Y3Ag3Si2Ge (P-62m)

The starting structure is a calculated one from the Open Quantum Materials Database.

How was it computed?
We optimised the atoms and lattice with plane-wave r2SCAN in VASP, keeping the symmetry. For comparison we relaxed it with PBEsol (VASP) and the machine-learned potential MACE-MPA-0.

Computing times, on virtual CPUs of a shared Intel Xeon server
Method | k-points | One run
r2SCAN (VASP) | 6×6×8 | not given
r2SCAN (GPAW) | 6×6×8 | 9.7 min on 8 CPUs
PBEsol (VASP) | 6×6×8 | not given
MS-PBEl (VASP) | 6×6×8 | not given
HSE06 (VASP) | 6×6×8 | not given
MACE-MPA-0 | n/a | under 1 s on 1 CPU
One run is the wall time to compute the 9-atom cell from scratch, at fixed geometry with those k-points, plus any analysis of its bands, orbitals and charges, which differs between methods. HSE06 (VASP) takes its exact exchange from every second k-point along each axis.

The density of states is a broadened average over interpolated bands, and can be 20% or more from the value at the Fermi level itself.

Where are the atoms?
The crystal is hexagonal (P-62m). Its primitive cell in JSON:
{"lattice_angstrom": [[7.0709, 0.0, 0.0], [-3.5355, 6.1236, 0.0], [0.0, 0.0, 4.2098]], "species": ["Si", "Si", "Ge", "Y", "Y", "Y", "Ag", "Ag", "Ag"], "fractional": [[0.3333, 0.6667, 0.5], [0.6667, 0.3333, 0.5], [0.0, 0.0, 0.0], [0.4161, 0.0, 0.0], [0.5839, 0.5839, 0.0], [0.0, 0.4161, 0.0], [0.7433, 0.0, 0.5], [0.2567, 0.2567, 0.5], [0.0, 0.7433, 0.5]]}

What is known of its stability?
At 0 K, MACE-MPA-0 finds no imaginary vibration in a supercell of 18 atoms.

What does the calculation predict?
Formation energy (eV/atom): r2SCAN gives −0.681, PBEsol gives −0.695, MACE-MPA-0 gives −0.624
Volume per atom (Å³): r2SCAN gives 20.25, PBEsol gives 19.54, MACE-MPA-0 gives 20.51
Bulk modulus (GPa): MACE-MPA-0 gives 87
Density of states at E_F (states/eV per atom): r2SCAN gives 0.13, PBEsol gives 0.17

It has no band gap in r2SCAN. It has none in HSE06 either.